Cubic RuNi2Pb from first principles

RuNi2Pb was derived from RuNi2Sn (Fm-3m; itself made from Ni2MnIn by substitution) by replacing Sn by Cd, then replacing Cd by Pb.

Method
The geometry is from PBEsol (VASP, 500 eV cutoff) under symmetry constraints. Values from the machine-learned potential PET-OMat-S, MS2 (VASP) and PBE (GPAW) follow a separate relaxation.

Computing times, on virtual CPUs of a shared server
Method | k-points | One run
PBEsol (VASP) | 11×11×11 | not given
PBE (GPAW) | 11×11×11 | 2.1 min on 2 CPUs
MS2 (VASP) | 11×11×11 | not given
PET-OMat-S | n/a | under 1 s on 1 CPU
One run is the wall time to compute the 4-atom cell from scratch, at fixed geometry with those k-points, plus any analysis of its bands, orbitals and charges, which differs between methods.

A machine-learned potential finds that this structure, once disturbed, distorts and gains at least 64 meV per atom. The density of states is a broadened average over interpolated bands, and can be 20% or more from the value at the Fermi level itself. The properties listed below are for a state with no moment on Ni. The Fermi velocity is from interpolated bands, which at times puts it 10 to 20% too low.

Properties
Property | PBEsol | PET-OMat-S | MS2 | PBE
Formation energy (eV/atom) | 0.404 | 0.431 | 0.377 | 0.409
Volume per atom (Å³) | 13.95 | 14.55 | 13.78 | 14.56
Density of states at E_F (states/eV per atom) | 1.38 | n/a | 1.00 | 1.47
Highest phonon at Γ (cm⁻¹) | 178 | 169 | n/a | n/a
Mean Fermi velocity (10⁵ m/s) | 1.6 | n/a | 2.0 | 1.6

It has no band gap in PBEsol, and the states at the Fermi level are mainly Ru d and Ni d.

Stability
At 0 K, PBEsol finds no imaginary vibration at the zone centre, though PET-OMat-S finds it unstable against strain. In PBEsol it is unstable against its elements.

Structure
data_RuNi2Pb
_symmetry_space_group_name_H-M 'Fm-3m'
_symmetry_Int_Tables_number 225
_cell_length_a 6.066
_cell_length_b 6.066
_cell_length_c 6.066
_cell_angle_alpha 90
_cell_angle_beta 90
_cell_angle_gamma 90
loop_
_atom_site_label
_atom_site_fract_x
_atom_site_fract_y
_atom_site_fract_z
Ni1 0.25 0.25 0.25
Ru1 0 0 0.5
Pb1 0 0 0